Relaxed structures: PdCrO4

In PdCrO4, one Cr atom in 4 was replaced by V or Mo. All runs used one cell of 24 atoms, in which the atoms and the lattice relaxed.

PdCrO4 (I41md), spin-polarized, relaxed in PBEsol:
{"group": "I4_1md", "cell": {"a": 6.307, "c": 5.968}, "sites": [["Cr", "4a", 0, 0, 0.5072], ["O", "8b", 0, 0.1896, 0.2641], ["O", "8b", 0, 0.1993, 0.7419], ["Pd", "4a", 0, 0, 0.0014]]}

PdCrO4 (I41md), spin-polarized, relaxed in HSE06:
{"group": "I4_1md", "cell": {"a": 6.274, "c": 5.981}, "sites": [["Cr", "4a", 0, 0, 0.5045], ["O", "8b", 0, 0.1907, 0.2599], ["O", "8b", 0, 0.2011, 0.7476], ["Pd", "4a", 0, 0, 0.0011]]}

V substituting for Cr in PdCrO4 (I41md), 1 in 4, spin-polarized, relaxed in r2SCAN:
24
Lattice="0 0 -6.0017 0 6.3446 0 6.3415 0 0" pbc="T T T"
O 1.242 0 -5.94
O 5.1 0 -5.94
V 0 0 -4.56
O 3.171 1.211 -4.576
O 3.171 5.134 -4.576
O 0 1.911 -4.468
Pd 3.171 3.172 -4.507
O 0 4.433 -4.468
O 1.2 0 -3.091
O 5.141 0 -3.091
Pd 3.171 0 -3.012
Cr 0 3.172 -3.031
O 1.899 3.172 -2.971
O 4.442 3.172 -2.971
O 0 1.963 -1.565
O 0 4.382 -1.565
Pd 0 0 -1.506
O 3.171 1.264 -1.47
Cr 3.171 3.172 -1.545
O 3.171 5.08 -1.47
Cr 3.171 0 -0.052
O 1.96 3.172 -0.069
O 4.381 3.172 -0.069
Pd 0 3.172 -0.003

V substituting for Cr in PdCrO4 (I41md), 1 in 4, spin-polarized, relaxed in PBEsol:
24
Lattice="0 0 -5.9598 0 6.3413 0 6.3319 0 0" pbc="T T T"
O 1.254 0 -5.892
O 5.078 0 -5.892
O 3.166 1.204 -4.558
O 3.166 5.137 -4.558
V 0 0 -4.521
Pd 3.166 3.171 -4.482
O 0 1.921 -4.422
O 0 4.42 -4.422
O 1.194 0 -3.077
O 5.138 0 -3.077
Pd 3.166 0 -2.988
Cr 0 3.171 -3.011
O 1.9 3.171 -2.932
O 4.432 3.171 -2.932
O 0 1.97 -1.571
O 0 4.371 -1.571
Pd 0 0 -1.497
Cr 3.166 3.171 -1.536
O 3.166 1.264 -1.439
O 3.166 5.077 -1.439
O 1.963 3.171 -0.087
O 4.369 3.171 -0.087
Cr 3.166 0 -0.049
Pd 0 3.171 -0.01

V substituting for Cr in PdCrO4 (I41md), 1 in 4, spin-polarized, relaxed in HSE06:
24
Lattice="0 0 -5.9739 0 6.2995 0 6.3224 0 0" pbc="T T T"
O 1.21 0 -5.895
O 5.112 0 -5.895
V 0 0 -4.611
O 3.161 1.211 -4.521
O 0 1.885 -4.464
Pd 3.161 3.15 -4.472
O 0 4.415 -4.464
O 3.161 5.089 -4.521
O 1.188 0 -3.076
O 5.134 0 -3.076
Pd 3.161 0 -2.996
Cr 0 3.15 -3.011
O 1.875 3.15 -2.971
O 4.448 3.15 -2.971
O 0 1.944 -1.551
O 0 4.356 -1.551
Pd 0 0 -1.523
O 3.161 1.286 -1.493
Cr 3.161 3.15 -1.522
O 3.161 5.014 -1.493
Cr 3.161 0 -0.036
Pd 0 3.15 0
O 1.952 3.15 -0.045
O 4.371 3.15 -0.045

Mo substituting for Cr in PdCrO4 (I41md), 1 in 4, spin-polarized, relaxed in r2SCAN:
24
Lattice="0 0 -6.0631 0 6.3804 0 6.3907 0 0" pbc="T T T"
O 1.264 0 -6.031
O 5.126 0 -6.031
Mo 0 0 -4.593
O 3.195 1.214 -4.621
Pd 3.195 3.19 -4.557
O 3.195 5.167 -4.621
O 0 1.927 -4.52
O 0 4.453 -4.52
O 1.224 0 -3.089
O 5.167 0 -3.089
Pd 3.195 0 -3.038
Cr 0 3.19 -3.033
O 1.916 3.19 -3.005
O 4.475 3.19 -3.005
O 0 1.979 -1.568
Cr 3.195 3.19 -1.571
O 0 4.402 -1.568
Pd 0 0 -1.514
O 3.195 1.278 -1.493
O 3.195 5.103 -1.493
Cr 3.195 0 -0.071
O 1.979 3.19 -0.071
O 4.411 3.19 -0.071
Pd 0 3.19 -0.016

Mo substituting for Cr in PdCrO4 (I41md), 1 in 4, spin-polarized, relaxed in PBEsol:
24
Lattice="0 0 -6.0139 0 6.3796 0 6.3887 0 0" pbc="T T T"
O 1.286 0 -5.974
O 5.103 0 -5.974
Mo 0 0 -4.554
O 3.194 1.206 -4.604
O 3.194 5.173 -4.604
O 0 1.939 -4.467
Pd 3.194 3.19 -4.529
O 0 4.44 -4.467
O 1.213 0 -3.077
O 5.176 0 -3.077
Pd 3.194 0 -3.013
Cr 0 3.19 -2.998
O 1.914 3.19 -2.961
O 4.475 3.19 -2.961
O 0 1.993 -1.578
Cr 3.194 3.19 -1.553
O 0 4.387 -1.578
Pd 0 0 -1.508
O 3.194 1.275 -1.452
O 3.194 5.105 -1.452
Cr 3.194 0 -0.065
O 1.984 3.19 -0.091
O 4.405 3.19 -0.091
Pd 0 3.19 -0.022

Mo substituting for Cr in PdCrO4 (I41md), 1 in 4, spin-polarized, relaxed in HSE06:
24
Lattice="0 0 -6.0564 0 6.3256 0 6.3402 0 0" pbc="T T T"
Mo 0 0 -4.594
O 3.17 1.208 -4.588
O 3.17 5.118 -4.588
O 0 1.923 -4.519
Pd 3.17 3.163 -4.538
O 0 4.403 -4.519
O 1.22 0 -3.076
O 5.12 0 -3.076
Pd 3.17 0 -3.039
Cr 0 3.163 -3.021
O 1.878 3.163 -3.016
O 4.462 3.163 -3.016
O 0 1.962 -1.56
O 0 4.363 -1.56
Pd 0 0 -1.525
O 3.17 1.295 -1.527
Cr 3.17 3.163 -1.546
O 3.17 5.03 -1.527
Cr 3.17 0 -0.063
O 1.225 0 -0.004
O 5.115 0 -0.004
Pd 0 3.163 -0.009
O 1.963 3.163 -0.045
O 4.377 3.163 -0.045
